Relaxed structures: Lu2Pt2BiSb

Films of Lu2Pt2BiSb with (11-20) faces were cut to different thicknesses. Each has the bulk's composition, and bare surfaces. Indices refer to the conventional cell of the ordered crystal (R3m). On the cubic axes of the simpler crystal in which Sb and Bi aren't told apart, (11-20) is of the type {110}. The in-plane lattice was held at the bulk's, and all atoms relaxed.

The (11-20) surface of Lu2Pt2BiSb (R3m), 4.6 Å film, relaxed in PBEsol (VASP):
12
Lattice="7.9764 -0.0001 0 -2.6499 7.5094 0 0 0 15.2988" pbc="T T F"
Bi 3.979 0.025 6.233
Sb -1.316 3.734 6.392
Lu 3.978 5.624 6.64
Pt 6.693 0.931 6.697
Lu 1.315 1.906 6.653
Pt 1.324 4.676 6.671
Pt 2.649 0.922 8.628
Pt 5.368 4.686 8.602
Lu -0.01 5.66 8.646
Lu 5.303 1.869 8.659
Sb -2.641 7.489 8.907
Bi 2.654 3.78 9.066

The (11-20) surface of Lu2Pt2BiSb (R3m), 6.9 Å film, relaxed in PBEsol (VASP):
18
Lattice="7.9764 -0.0001 0 -2.6499 7.5094 0 0 0 17.5977" pbc="T T F"
Bi 3.958 0.044 6.215
Sb 6.625 3.757 6.37
Lu 3.991 5.639 6.549
Lu 1.288 1.903 6.56
Pt 1.308 4.685 6.643
Pt 6.696 0.925 6.722
Pt 2.607 0.919 8.799
Lu 5.337 1.857 8.799
Bi 2.732 3.714 8.799
Pt 5.345 4.734 8.799
Lu 0.039 5.614 8.799
Sb -2.574 7.451 8.799
Pt 6.696 0.925 10.875
Lu 1.288 1.903 11.038
Pt 1.308 4.685 10.954
Lu 3.991 5.639 11.048
Sb 6.625 3.757 11.228
Bi 3.958 0.044 11.382

The (11-20) surface of Lu2Pt2BiSb (R3m), 9.2 Å film, relaxed in PBEsol (VASP):
24
Lattice="7.9764 -0.0001 0 -2.6499 7.5094 0 0 0 19.8965" pbc="T T F"
Bi 3.953 0.043 6.223
Sb 6.615 3.769 6.391
Lu 1.283 1.906 6.572
Pt 1.309 4.689 6.646
Lu 3.994 5.636 6.588
Pt 6.683 0.93 6.717
Pt 2.61 0.914 8.762
Lu 5.341 1.874 8.765
Bi 2.704 3.728 8.827
Pt 5.362 4.723 8.827
Lu 0.023 5.61 8.757
Sb -2.605 7.478 8.819
Pt 6.687 0.968 11.069
Lu 1.348 1.856 11.14
Sb -1.28 3.724 11.078
Pt 1.285 4.668 11.134
Lu 4.016 5.629 11.132
Bi 1.379 7.483 11.069
Pt 5.358 4.685 13.18
Pt 2.634 0.934 13.25
Lu 5.319 1.881 13.308
Lu -0.042 5.661 13.324
Sb 7.94 0.014 13.505
Bi 2.628 3.798 13.674
